Relaxed structures: GaAl5P5As

Biaxial strain was applied to GaAl5P5As in the (001) plane. Positive strain is tensile. Indices refer to the conventional cell of the ordered crystal (Cm). The atoms and the rest of the lattice relaxed, so that the only stress is the imposed one.

GaAl5P5As (Cm), relaxed in r2SCAN+D3(BJ) (our DFT code):
{"group": "Cm", "cell": {"a": 16.885, "b": 3.881, "c": 7.761, "beta": 103.28}, "sites": [["Al", "2a", 0.0009, 0, 0.4993], ["Al", "2a", 0.1649, 0.5, 0.3268], ["Al", "2a", 0.3329, 0, 0.1665], ["Al", "2a", 0.3374, 0, 0.6689], ["Al", "2a", 0.4993, 0.5, 0.0009], ["As", "2a", 0.2499, 0.5, 0.6247], ["Ga", "2a", 0.1646, 0.5, 0.8377], ["P", "2a", 0.0819, 0, 0.7928], ["P", "2a", 0.0829, 0, 0.2896], ["P", "2a", 0.25, 0.5, 0.1249], ["P", "2a", 0.4172, 0, 0.961], ["P", "2a", 0.418, 0, 0.4569]]}

GaAl5P5As (Cm), relaxed in SCAN+rVV10 (VASP):
{"group": "Cm", "cell": {"a": 16.903, "b": 3.884, "c": 7.767, "beta": 103.25}, "sites": [["Al", "2a", 0.0006, 0, 0.4985], ["Al", "2a", 0.1652, 0.5, 0.3271], ["Al", "2a", 0.3324, 0, 0.166], ["Al", "2a", 0.338, 0, 0.6699], ["Al", "2a", 0.4996, 0.5, 0.0018], ["As", "2a", 0.2503, 0.5, 0.625], ["Ga", "2a", 0.1642, 0.5, 0.8367], ["P", "2a", 0.0812, 0, 0.7918], ["P", "2a", 0.0832, 0, 0.2902], ["P", "2a", 0.2497, 0.5, 0.1246], ["P", "2a", 0.4177, 0, 0.9624], ["P", "2a", 0.4179, 0, 0.456]]}

GaAl5P5As (Cm), -2% biaxial strain in the (001) plane, relaxed in r2SCAN (our DFT code):
{"group": "Cm", "cell": {"a": 16.619, "b": 3.819, "c": 7.883, "beta": 103.09}, "sites": [["Al", "2a", 0.0001, 0, 0.0017], ["Al", "2a", 0.0017, 0, 0.5004], ["Al", "2a", 0.1657, 0.5, 0.3277], ["Al", "2a", 0.3338, 0, 0.1675], ["Al", "2a", 0.3382, 0, 0.6699], ["As", "2a", 0.249, 0.5, 0.6237], ["Ga", "2a", 0.1654, 0.5, 0.8386], ["P", "2a", 0.0812, 0, 0.792], ["P", "2a", 0.082, 0, 0.2886], ["P", "2a", 0.2493, 0.5, 0.1238], ["P", "2a", 0.4163, 0, 0.9599], ["P", "2a", 0.4173, 0, 0.4562]]}

GaAl5P5As (Cm), -2% biaxial strain in the (001) plane, relaxed in PBEsol (our DFT code):
{"group": "Cm", "cell": {"a": 16.587, "b": 3.814, "c": 7.882, "beta": 103.1}, "sites": [["Al", "2a", 0.0001, 0, 0.0019], ["Al", "2a", 0.0019, 0, 0.5006], ["Al", "2a", 0.1659, 0.5, 0.3275], ["Al", "2a", 0.3338, 0, 0.1676], ["Al", "2a", 0.3385, 0, 0.6701], ["As", "2a", 0.2488, 0.5, 0.6239], ["Ga", "2a", 0.1652, 0.5, 0.8387], ["P", "2a", 0.0811, 0, 0.7921], ["P", "2a", 0.0819, 0, 0.2885], ["P", "2a", 0.2492, 0.5, 0.1232], ["P", "2a", 0.4163, 0, 0.96], ["P", "2a", 0.4172, 0, 0.4559]]}

GaAl5P5As (Cm), -2% biaxial strain in the (001) plane, relaxed in r2SCAN+D3(BJ) (our DFT code):
{"group": "Cm", "cell": {"a": 16.548, "b": 3.803, "c": 7.852, "beta": 103.09}, "sites": [["Al", "2a", 0.0001, 0, 0.0018], ["Al", "2a", 0.0018, 0, 0.5004], ["Al", "2a", 0.1658, 0.5, 0.3277], ["Al", "2a", 0.3338, 0, 0.1676], ["Al", "2a", 0.3383, 0, 0.6699], ["As", "2a", 0.2489, 0.5, 0.6237], ["Ga", "2a", 0.1654, 0.5, 0.8386], ["P", "2a", 0.0811, 0, 0.792], ["P", "2a", 0.082, 0, 0.2886], ["P", "2a", 0.2493, 0.5, 0.1237], ["P", "2a", 0.4163, 0, 0.9599], ["P", "2a", 0.4172, 0, 0.4561]]}

GaAl5P5As (Cm), -2% biaxial strain in the (001) plane, relaxed in SCAN+rVV10 (VASP):
{"group": "Cm", "cell": {"a": 16.567, "b": 3.807, "c": 7.86, "beta": 103.09}, "sites": [["Al", "2a", 0.1616, 0.5, 0.3295], ["Al", "2a", 0.1662, 0.5, 0.8322], ["Al", "2a", 0.3343, 0, 0.6728], ["Al", "2a", 0.4983, 0.5, 0.4995], ["Al", "2a", 0.4998, 0.5, 0.9979], ["As", "2a", 0.2509, 0, 0.3769], ["Ga", "2a", 0.3348, 0, 0.1626], ["P", "2a", 0.0827, 0.5, 0.5432], ["P", "2a", 0.0835, 0.5, 0.0399], ["P", "2a", 0.2508, 0, 0.8763], ["P", "2a", 0.418, 0.5, 0.711], ["P", "2a", 0.4191, 0.5, 0.2082]]}

GaAl5P5As (Cm), -1% biaxial strain in the (001) plane, relaxed in r2SCAN (our DFT code):
{"group": "Cm", "cell": {"a": 16.788, "b": 3.858, "c": 7.836, "beta": 103.17}, "sites": [["Al", "2a", 0.0013, 0, 0.4998], ["Al", "2a", 0.1653, 0.5, 0.3272], ["Al", "2a", 0.3333, 0, 0.167], ["Al", "2a", 0.3378, 0, 0.6694], ["Al", "2a", 0.4997, 0.5, 0.0013], ["As", "2a", 0.2495, 0.5, 0.6242], ["Ga", "2a", 0.165, 0.5, 0.8381], ["P", "2a", 0.0816, 0, 0.7924], ["P", "2a", 0.0825, 0, 0.2891], ["P", "2a", 0.2497, 0.5, 0.1243], ["P", "2a", 0.4168, 0, 0.9604], ["P", "2a", 0.4177, 0, 0.4566]]}

GaAl5P5As (Cm), -1% biaxial strain in the (001) plane, relaxed in PBEsol (our DFT code):
{"group": "Cm", "cell": {"a": 16.756, "b": 3.853, "c": 7.831, "beta": 103.18}, "sites": [["Al", "2a", 0.0014, 0, 0.5], ["Al", "2a", 0.1654, 0.5, 0.327], ["Al", "2a", 0.3333, 0, 0.1671], ["Al", "2a", 0.338, 0, 0.6695], ["Al", "2a", 0.4997, 0.5, 0.0014], ["As", "2a", 0.2493, 0.5, 0.6244], ["Ga", "2a", 0.1648, 0.5, 0.8383], ["P", "2a", 0.0816, 0, 0.7925], ["P", "2a", 0.0825, 0, 0.2891], ["P", "2a", 0.2496, 0.5, 0.1239], ["P", "2a", 0.4168, 0, 0.9606], ["P", "2a", 0.4177, 0, 0.4564]]}

GaAl5P5As (Cm), -1% biaxial strain in the (001) plane, relaxed in r2SCAN+D3(BJ) (our DFT code):
{"group": "Cm", "cell": {"a": 16.716, "b": 3.842, "c": 7.804, "beta": 103.17}, "sites": [["Al", "2a", 0.0013, 0, 0.4999], ["Al", "2a", 0.1653, 0.5, 0.3272], ["Al", "2a", 0.3333, 0, 0.1671], ["Al", "2a", 0.3378, 0, 0.6694], ["Al", "2a", 0.4997, 0.5, 0.0013], ["As", "2a", 0.2494, 0.5, 0.6242], ["Ga", "2a", 0.165, 0.5, 0.8382], ["P", "2a", 0.0816, 0, 0.7924], ["P", "2a", 0.0825, 0, 0.2891], ["P", "2a", 0.2497, 0.5, 0.1243], ["P", "2a", 0.4168, 0, 0.9604], ["P", "2a", 0.4177, 0, 0.4565]]}

GaAl5P5As (Cm), -1% biaxial strain in the (001) plane, relaxed in SCAN+rVV10 (VASP):
{"group": "Cm", "cell": {"a": 16.736, "b": 3.846, "c": 7.812, "beta": 103.17}, "sites": [["Al", "2a", 0.0012, 0, 0.4997], ["Al", "2a", 0.1654, 0.5, 0.3268], ["Al", "2a", 0.3332, 0, 0.1672], ["Al", "2a", 0.338, 0, 0.6703], ["Al", "2a", 0.4999, 0.5, 0.0018], ["As", "2a", 0.2496, 0.5, 0.6237], ["Ga", "2a", 0.1646, 0.5, 0.8367], ["P", "2a", 0.0812, 0, 0.7921], ["P", "2a", 0.0826, 0, 0.2895], ["P", "2a", 0.2495, 0.5, 0.124], ["P", "2a", 0.4171, 0, 0.9609], ["P", "2a", 0.4177, 0, 0.4572]]}

GaAl5P5As (Cm), +1% biaxial strain in the (001) plane, relaxed in r2SCAN (our DFT code):
{"group": "Cm", "cell": {"a": 17.127, "b": 3.936, "c": 7.756, "beta": 103.41}, "sites": [["Al", "2a", 0.001, 0, 0.9995], ["Al", "2a", 0.163, 0.5, 0.3316], ["Al", "2a", 0.1674, 0.5, 0.834], ["Al", "2a", 0.3354, 0, 0.6736], ["Al", "2a", 0.4995, 0.5, 0.5012], ["As", "2a", 0.2497, 0, 0.3749], ["Ga", "2a", 0.3357, 0, 0.1628], ["P", "2a", 0.0817, 0.5, 0.5427], ["P", "2a", 0.0824, 0.5, 0.0386], ["P", "2a", 0.2497, 0, 0.8745], ["P", "2a", 0.4167, 0.5, 0.7099], ["P", "2a", 0.4178, 0.5, 0.2068]]}

GaAl5P5As (Cm), +1% biaxial strain in the (001) plane, relaxed in PBEsol (our DFT code):
{"group": "Cm", "cell": {"a": 17.095, "b": 3.931, "c": 7.742, "beta": 103.42}, "sites": [["Al", "2a", 0.0006, 0, 0.4988], ["Al", "2a", 0.1645, 0.5, 0.3261], ["Al", "2a", 0.3325, 0, 0.166], ["Al", "2a", 0.3371, 0, 0.6684], ["Al", "2a", 0.499, 0.5, 0.0004], ["As", "2a", 0.2502, 0.5, 0.6254], ["Ga", "2a", 0.1641, 0.5, 0.8373], ["P", "2a", 0.0823, 0, 0.7934], ["P", "2a", 0.0833, 0, 0.2901], ["P", "2a", 0.2503, 0.5, 0.1252], ["P", "2a", 0.4176, 0, 0.9617], ["P", "2a", 0.4184, 0, 0.4572]]}

GaAl5P5As (Cm), +1% biaxial strain in the (001) plane, relaxed in r2SCAN+D3(BJ) (our DFT code):
{"group": "Cm", "cell": {"a": 17.054, "b": 3.919, "c": 7.722, "beta": 103.41}, "sites": [["Al", "2a", 0.001, 0, 0.9995], ["Al", "2a", 0.163, 0.5, 0.3316], ["Al", "2a", 0.1674, 0.5, 0.834], ["Al", "2a", 0.3354, 0, 0.6736], ["Al", "2a", 0.4995, 0.5, 0.5012], ["As", "2a", 0.2497, 0, 0.3749], ["Ga", "2a", 0.3357, 0, 0.1628], ["P", "2a", 0.0816, 0.5, 0.5427], ["P", "2a", 0.0824, 0.5, 0.0385], ["P", "2a", 0.2497, 0, 0.8745], ["P", "2a", 0.4167, 0.5, 0.7099], ["P", "2a", 0.4178, 0.5, 0.2068]]}

GaAl5P5As (Cm), +1% biaxial strain in the (001) plane, relaxed in SCAN+rVV10 (VASP):
{"group": "Cm", "cell": {"a": 17.074, "b": 3.923, "c": 7.729, "beta": 103.4}, "sites": [["Al", "2a", 0.0002, 0, 0.4981], ["Al", "2a", 0.1649, 0.5, 0.3265], ["Al", "2a", 0.3321, 0, 0.1656], ["Al", "2a", 0.3376, 0, 0.6697], ["Al", "2a", 0.4993, 0.5, 0.0017], ["As", "2a", 0.2508, 0.5, 0.6254], ["Ga", "2a", 0.1637, 0.5, 0.8353], ["P", "2a", 0.0815, 0, 0.7923], ["P", "2a", 0.0837, 0, 0.291], ["P", "2a", 0.25, 0.5, 0.1247], ["P", "2a", 0.418, 0, 0.9631], ["P", "2a", 0.4182, 0, 0.4566]]}

GaAl5P5As (Cm), +2% biaxial strain in the (001) plane, relaxed in r2SCAN (our DFT code):
{"group": "Cm", "cell": {"a": 17.297, "b": 3.975, "c": 7.722, "beta": 103.55}, "sites": [["Al", "2a", 0.0002, 0, 0.4983], ["Al", "2a", 0.1643, 0.5, 0.326], ["Al", "2a", 0.3323, 0, 0.1656], ["Al", "2a", 0.3367, 0, 0.6679], ["Al", "2a", 0.4988, 0.5, 0.0001], ["As", "2a", 0.2507, 0.5, 0.6255], ["Ga", "2a", 0.1641, 0.5, 0.8368], ["P", "2a", 0.0825, 0, 0.7936], ["P", "2a", 0.0836, 0, 0.2906], ["P", "2a", 0.2505, 0.5, 0.1261], ["P", "2a", 0.4179, 0, 0.9619], ["P", "2a", 0.4186, 0, 0.4577]]}

GaAl5P5As (Cm), +2% biaxial strain in the (001) plane, relaxed in PBEsol (our DFT code):
{"group": "Cm", "cell": {"a": 17.264, "b": 3.97, "c": 7.705, "beta": 103.57}, "sites": [["Al", "2a", 0.0013, 0, 0], ["Al", "2a", 0.1632, 0.5, 0.3321], ["Al", "2a", 0.1678, 0.5, 0.8345], ["Al", "2a", 0.3358, 0, 0.6744], ["Al", "2a", 0.4998, 0.5, 0.5018], ["As", "2a", 0.2494, 0, 0.3742], ["Ga", "2a", 0.3361, 0, 0.1631], ["P", "2a", 0.0813, 0.5, 0.5424], ["P", "2a", 0.082, 0.5, 0.0378], ["P", "2a", 0.2495, 0, 0.8741], ["P", "2a", 0.4164, 0.5, 0.7094], ["P", "2a", 0.4174, 0.5, 0.2062]]}

GaAl5P5As (Cm), +2% biaxial strain in the (001) plane, relaxed in r2SCAN+D3(BJ) (our DFT code):
{"group": "Cm", "cell": {"a": 17.223, "b": 3.958, "c": 7.687, "beta": 103.56}, "sites": [["Al", "2a", 0.0012, 0, 0.9999], ["Al", "2a", 0.1633, 0.5, 0.3321], ["Al", "2a", 0.1678, 0.5, 0.8345], ["Al", "2a", 0.3357, 0, 0.674], ["Al", "2a", 0.4998, 0.5, 0.5018], ["As", "2a", 0.2493, 0, 0.3744], ["Ga", "2a", 0.336, 0, 0.1632], ["P", "2a", 0.0814, 0.5, 0.5423], ["P", "2a", 0.0821, 0.5, 0.038], ["P", "2a", 0.2494, 0, 0.8739], ["P", "2a", 0.4164, 0.5, 0.7094], ["P", "2a", 0.4175, 0.5, 0.2064]]}

GaAl5P5As (Cm), +2% biaxial strain in the (001) plane, relaxed in SCAN+rVV10 (VASP):
{"group": "Cm", "cell": {"a": 17.243, "b": 3.962, "c": 7.696, "beta": 103.55}, "sites": [["Al", "2a", 0.0002, 0, 0.5019], ["Al", "2a", 0.0009, 0, 0.9989], ["Al", "2a", 0.1628, 0.5, 0.3305], ["Al", "2a", 0.168, 0.5, 0.8343], ["Al", "2a", 0.3356, 0, 0.6745], ["As", "2a", 0.2489, 0, 0.375], ["Ga", "2a", 0.3361, 0, 0.1657], ["P", "2a", 0.0817, 0.5, 0.5424], ["P", "2a", 0.0818, 0.5, 0.0364], ["P", "2a", 0.2496, 0, 0.8747], ["P", "2a", 0.4163, 0.5, 0.7086], ["P", "2a", 0.418, 0.5, 0.2072]]}

GaAl5P5As (Cm), +2% biaxial strain in the (001) plane, other dimensions held, relaxed in r2SCAN (our DFT code):
{"group": "Cm", "cell": {"a": 17.297, "b": 3.975, "c": 7.802, "beta": 103.53}, "sites": [["Al", "2a", 0.0004, 0, 0.4986], ["Al", "2a", 0.1645, 0.5, 0.3263], ["Al", "2a", 0.3325, 0, 0.1658], ["Al", "2a", 0.3369, 0, 0.6682], ["Al", "2a", 0.499, 0.5, 0.0004], ["As", "2a", 0.2504, 0.5, 0.6252], ["Ga", "2a", 0.1643, 0.5, 0.8371], ["P", "2a", 0.0822, 0, 0.7933], ["P", "2a", 0.0833, 0, 0.2902], ["P", "2a", 0.2503, 0.5, 0.1258], ["P", "2a", 0.4176, 0, 0.9615], ["P", "2a", 0.4184, 0, 0.4575]]}

GaAl5P5As (Cm), +2% biaxial strain in the (001) plane, other dimensions held, relaxed in PBEsol (our DFT code):
{"group": "Cm", "cell": {"a": 17.264, "b": 3.97, "c": 7.792, "beta": 103.54}, "sites": [["Al", "2a", 0.0011, 0, 0.9997], ["Al", "2a", 0.163, 0.5, 0.3317], ["Al", "2a", 0.1675, 0.5, 0.8342], ["Al", "2a", 0.3356, 0, 0.6741], ["Al", "2a", 0.4995, 0.5, 0.5014], ["As", "2a", 0.2497, 0, 0.3745], ["Ga", "2a", 0.3358, 0, 0.1628], ["P", "2a", 0.0815, 0.5, 0.5426], ["P", "2a", 0.0823, 0.5, 0.0383], ["P", "2a", 0.2497, 0, 0.8745], ["P", "2a", 0.4167, 0.5, 0.7098], ["P", "2a", 0.4177, 0.5, 0.2065]]}

GaAl5P5As (Cm), +2% biaxial strain in the (001) plane, other dimensions held, relaxed in r2SCAN+D3(BJ) (our DFT code):
{"group": "Cm", "cell": {"a": 17.223, "b": 3.958, "c": 7.769, "beta": 103.53}, "sites": [["Al", "2a", 0.001, 0, 0.9997], ["Al", "2a", 0.1631, 0.5, 0.3318], ["Al", "2a", 0.1675, 0.5, 0.8342], ["Al", "2a", 0.3355, 0, 0.6738], ["Al", "2a", 0.4996, 0.5, 0.5014], ["As", "2a", 0.2496, 0, 0.3747], ["Ga", "2a", 0.3357, 0, 0.1629], ["P", "2a", 0.0816, 0.5, 0.5425], ["P", "2a", 0.0823, 0.5, 0.0384], ["P", "2a", 0.2497, 0, 0.8742], ["P", "2a", 0.4167, 0.5, 0.7097], ["P", "2a", 0.4177, 0.5, 0.2067]]}

GaAl5P5As (Cm), +2% biaxial strain in the (001) plane, other dimensions held, relaxed in SCAN+rVV10 (VASP):
{"group": "Cm", "cell": {"a": 17.243, "b": 3.962, "c": 7.776, "beta": 103.5}, "sites": [["Al", "2a", 0.0009, 0, 0.999], ["Al", "2a", 0.1627, 0.5, 0.3305], ["Al", "2a", 0.1677, 0.5, 0.8339], ["Al", "2a", 0.3353, 0, 0.6741], ["Al", "2a", 0.4998, 0.5, 0.5019], ["As", "2a", 0.2492, 0, 0.375], ["Ga", "2a", 0.3359, 0, 0.1647], ["P", "2a", 0.0818, 0.5, 0.5427], ["P", "2a", 0.0822, 0.5, 0.0369], ["P", "2a", 0.2497, 0, 0.8745], ["P", "2a", 0.4165, 0.5, 0.7094], ["P", "2a", 0.4183, 0.5, 0.2075]]}
